Pb4Cd2Se5S (C2/m)

This crystal was modelled from Pb2CdS3 (Immm; itself made from PbS by substitution) by replacing 83.3% of the S by Se in an ordered pattern.

Structure relaxed by r2SCAN in our DFT code. Also run on that structure: the hybrid HSE06 (VASP). Relaxed separately: PBEsol (our DFT code).

Computing times, on virtual CPUs of a shared Intel Xeon server
Method | k-points | One run
r2SCAN (our DFT code) | 4×4×4 | 3 min on 1 CPU
PBEsol (our DFT code) | 4×4×4 | 1.7 min on 1 CPU
mBJ (VASP) | 4×4×4 | not given
HSE06 (VASP) | 2×2×2 | not given
HISS (our DFT code) | 2×2×2 | 2.3 min on 1 CPU
One run is the wall time to compute the 12-atom cell from scratch, at fixed geometry with those k-points, plus any analysis of its bands, orbitals and charges, which differs between methods.

Spin-orbit coupling is left out of the properties listed below, though the crystal holds Pb. The formation energy's elemental references include the S8 molecule.

Property | Method and value
Band gap (eV) | r2SCAN gives 0.62, HSE06 gives 0.85, PBEsol gives 0.13
Formation energy (eV/atom) | r2SCAN gives −0.662, PBEsol gives −0.509
Volume per atom (Å³) | r2SCAN gives 26.91, PBEsol gives 25.98
Bulk modulus (GPa) | PBEsol gives 58
Harmonic-mean hole mass (m_e) | r2SCAN gives 0.24
Shear modulus (GPa) | PBEsol gives 26

In r2SCAN the gap is indirect; the valence edge is mainly Se p and Pb s; the conduction edge is mainly Cd s and Pb p.

At 0 K, r2SCAN finds it unstable, with imaginary vibration at the zone centre (down to 55i cm⁻¹).

{"space_group": "C2/m (No. 12)", "abc_angstrom": [7.394, 12.669, 7.392], "angles": [90, 111.15, 90], "sites": [["Se", "4g", 0, 0.349, 0], ["Se", "4h", 0, 0.1489, 0.5], ["Se", "2a", 0, 0, 0], ["S", "2d", 0, 0.5, 0.5], ["Cd", "4i", 0.7458, 0, 0.2518], ["Pb", "8j", 0.2554, 0.1634, 0.2543]]}

Cd has 1 S at 3.01 and 5 Se at 2.82 to 3.09 Å; Pb has 1 S at 2.91 and 5 Se at 2.97 to 3.17 Å.